Relaxed structures: Sc2MnNi2

In Sc2MnNi2, one Ni atom in 12 was replaced by Fe or Pt. All runs used one cell of 30 atoms, in which the atoms and the lattice relaxed.

Sc2MnNi2 (C2/m), spin-polarized, relaxed in PBEsol:
{"group": "C2/m", "cell": {"a": 6.389, "b": 7.652, "c": 4.011, "beta": 128.76}, "sites": [["Mn", "2c", 0, 0, 0.5], ["Ni", "4i", 0.2374, 0.5, 0.7387], ["Sc", "4g", 0, 0.2975, 0]]}

Fe substituting for Ni in Sc2MnNi2 (C2/m), 1 in 12, spin-polarized, relaxed in PBEsol:
30
Lattice="0 0 -7.6866 -7.9496 0.0096 0 1.9784 7.4793 3.8433" pbc="T T T"
Sc -5.968 2.501 -6.124
Sc -1.988 2.504 -6.123
Sc -3.972 0.02 -5.398
Sc -0.004 0.004 -5.395
Ni -1.993 1.14 -3.843
Ni -5.972 1.21 -3.843
Mn -3.943 2.55 -3.843
Mn -0.037 2.539 -3.843
Ni -5.963 3.818 -3.843
Fe -1.98 3.766 -3.843
Ni -5.975 6.179 -3.843
Ni -1.993 6.157 -3.843
Mn -3.977 7.481 -3.843
Sc -3.972 0.02 -2.288
Sc -0.004 0.004 -2.291
Sc -3.961 4.984 -2.288
Sc -0.028 4.973 -2.29
Sc -5.968 2.501 -1.562
Sc -1.988 2.504 -1.564
Ni -3.975 1.325 0
Ni 0.009 1.296 0
Ni -3.986 3.687 0
Ni -0.007 3.666 0
Mn -5.965 4.994 0
Mn -1.998 4.993 0
Ni -3.977 6.322 0
Ni -0.005 6.267 0
Sc -3.961 4.984 2.288
Sc -0.028 4.973 2.29
Mn -0.014 7.481 3.843

Fe substituting for Ni in Sc2MnNi2 (C2/m), 1 in 12, spin-polarized, relaxed in r2SCAN (doubtful):
30
Lattice="0 0 -7.5987 -8.2453 0.0116 0 2.0505 7.7181 3.7993" pbc="T T T"
Sc -2.043 2.568 -6.067
Sc -6.177 2.572 -6.048
Sc -4.116 0.007 -5.346
Sc -0.01 0 -5.344
Ni -6.191 1.204 -3.799
Ni -2.058 1.204 -3.799
Mn -4.129 2.586 -3.799
Mn -0.008 2.595 -3.799
Ni -6.17 3.967 -3.799
Fe -2.104 4.021 -3.799
Ni -2.074 6.346 -3.799
Ni -6.204 6.35 -3.799
Mn -4.136 7.718 -3.799
Mn -0.017 7.71 -3.799
Sc -4.116 0.007 -2.252
Sc -0.01 0 -2.255
Sc 0.004 5.127 -2.244
Sc -4.16 5.162 -2.228
Sc -6.177 2.572 -1.551
Sc -2.043 2.568 -1.531
Ni -4.114 1.39 0
Ni 0.011 1.368 0
Ni -4.144 3.77 0
Ni 0.005 3.755 0
Mn -2.069 5.139 0
Mn -6.192 5.153 0
Ni -4.122 6.545 0
Ni -0.007 6.525 0
Sc 0.004 5.127 2.244
Sc -4.16 5.162 2.228

Pt substituting for Ni in Sc2MnNi2 (C2/m), 1 in 12, spin-polarized, relaxed in PBEsol:
30
Lattice="0 0 -7.6594 -8.0677 0.009 0 2.0085 7.5346 3.8297" pbc="T T T"
Sc -6.049 2.51 -6.113
Sc -2.024 2.49 -6.135
Sc -0.003 0.001 -5.379
Ni -6.058 1.162 -3.83
Ni -2.024 1.165 -3.83
Mn -4.088 2.469 -3.83
Mn 0.048 2.467 -3.83
Ni -6.05 3.84 -3.83
Pt -2.016 3.883 -3.83
Ni -6.062 6.232 -3.83
Ni -2.029 6.327 -3.83
Sc -0.003 0.001 -2.28
Sc -4.083 5.042 -2.267
Sc 0.039 5.035 -2.265
Sc -6.049 2.51 -1.546
Sc -2.024 2.49 -1.524
Sc -2.022 7.534 -1.546
Mn -6.059 0.026 0
Mn -2.007 0.016 0
Ni -4.032 1.341 0
Ni 0.004 1.324 0
Ni -4.045 3.72 0
Ni -0.007 3.7 0
Mn -6.058 5.028 0
Mn -2.021 5.017 0
Ni -4.036 6.336 0
Ni -0.004 6.334 0
Sc -2.022 7.534 1.546
Sc -4.083 5.042 2.267
Sc 0.039 5.035 2.265

Pt substituting for Ni in Sc2MnNi2 (C2/m), 1 in 12, spin-polarized, relaxed in r2SCAN:
30
Lattice="0 0 -7.594 -8.2693 -0.0016 0 2.0689 7.7745 3.797" pbc="T T T"
Sc -2.072 2.564 -6.07
Sc -6.196 2.585 -6.05
Ni -6.207 1.167 -3.797
Ni -2.073 1.175 -3.797
Mn 0.045 2.549 -3.797
Mn -4.178 2.55 -3.797
Ni -6.196 3.984 -3.797
Pt -2.06 4.031 -3.797
Ni -6.205 6.382 -3.797
Ni -2.071 6.5 -3.797
Sc -4.167 5.191 -2.238
Sc 0.035 5.189 -2.236
Sc 2.068 7.771 -1.55
Sc -6.196 2.585 -1.544
Sc -2.072 2.564 -1.524
Sc -2.064 7.771 -1.543
Mn -6.213 0.015 0
Mn -2.056 0.007 0
Ni -4.129 1.399 0
Ni 0.006 1.4 0
Ni -4.143 3.795 0
Ni -0.002 3.788 0
Mn -6.202 5.178 0
Mn -2.066 5.174 0
Ni -4.129 6.563 0
Ni 0.005 6.569 0
Sc -2.064 7.771 1.543
Sc 2.068 7.771 1.55
Sc -4.167 5.191 2.238
Sc 0.035 5.189 2.236
